Relaxed structures: NbWS4

Sheets with different numbers of (100) layers were taken from layered NbWS4, stacked as in the bulk. Indices refer to the conventional cell of the ordered crystal (Cm). On the hexagonal axes of the simpler crystal in which Nb and W aren't told apart, (100) is of the type {0001}. Each sheet stands free in vacuum, and its atoms and in-plane lattice relaxed.

A sheet of NbWS4 (Cm), 3 layers, relaxed in PBE+D3(BJ) (VASP):
18
Lattice="5.6144 0 0 0 3.2364 0 0 0 27.9127" pbc="T T F"
S 3.761 0 6.461
S 0.895 1.618 6.5
W 5.58 0 8.05
Nb 2.825 1.618 8.044
S 3.756 0 9.618
S 0.9 1.618 9.584
S 5.571 0 12.416
S 2.817 1.618 12.383
Nb 1.882 0 13.955
W 4.64 1.618 13.955
S 5.571 0 15.496
S 2.817 1.618 15.532
S 1.874 0 18.291
S 4.634 1.618 18.326
W 3.696 0 19.857
Nb 0.945 1.618 19.864
S 4.628 1.618 21.408
S 1.879 0 21.45
